Relaxed structures: SrB4O7

In SrB4O7, one B atom in 16 (site 2 of 2) was replaced by Zn or Ge. All runs used one cell of 48 atoms, in which the atoms and the lattice relaxed.

SrB4O7 (Pmn21), relaxed in HSE06:
{"group": "Pmn2_1", "cell": {"a": 10.726, "b": 4.424, "c": 4.231}, "sites": [["B", "4b", 0.1219, 0.6747, 0.4695], ["B", "4b", 0.2489, 0.8227, 0.9943], ["O", "2a", 0, 0.7698, 0.5753], ["O", "4b", 0.1357, 0.7291, 0.1344], ["O", "4b", 0.1422, 0.358, 0.5394], ["O", "4b", 0.2213, 0.8694, 0.6383], ["Sr", "2a", 0, 0.2126, 0.995]]}

SrB4O7 (Pmn21), relaxed in PBEsol:
{"group": "Pmn2_1", "cell": {"a": 10.71, "b": 4.421, "c": 4.231}, "sites": [["B", "4b", 0.1215, 0.6743, 0.4699], ["B", "4b", 0.2491, 0.8222, 0.9935], ["O", "2a", 0, 0.7744, 0.5771], ["O", "4b", 0.1349, 0.7265, 0.1322], ["O", "4b", 0.1406, 0.3561, 0.5417], ["O", "4b", 0.2228, 0.8671, 0.6361], ["Sr", "2a", 0, 0.2114, 0.9982]]}

SrB4O7 (Pmn21), relaxed in r2SCAN:
{"group": "Pmn2_1", "cell": {"a": 10.719, "b": 4.429, "c": 4.238}, "sites": [["B", "4b", 0.1217, 0.674, 0.4693], ["B", "4b", 0.249, 0.8217, 0.994], ["O", "2a", 0, 0.7722, 0.5751], ["O", "4b", 0.1355, 0.7264, 0.1331], ["O", "4b", 0.1414, 0.357, 0.5407], ["O", "4b", 0.2223, 0.868, 0.6369], ["Sr", "2a", 0, 0.2115, 0.9988]]}

SrB4O7 (Pmn21), relaxed in r2SCAN+rVV10:
{"group": "Pmn2_1", "cell": {"a": 10.679, "b": 4.415, "c": 4.226}, "sites": [["B", "4b", 0.1216, 0.6738, 0.4694], ["B", "4b", 0.2491, 0.8214, 0.9934], ["O", "2a", 0, 0.7751, 0.5755], ["O", "4b", 0.1353, 0.7245, 0.1318], ["O", "4b", 0.1406, 0.356, 0.542], ["O", "4b", 0.2232, 0.8667, 0.6356], ["Sr", "2a", 0, 0.2111, 0.002]]}
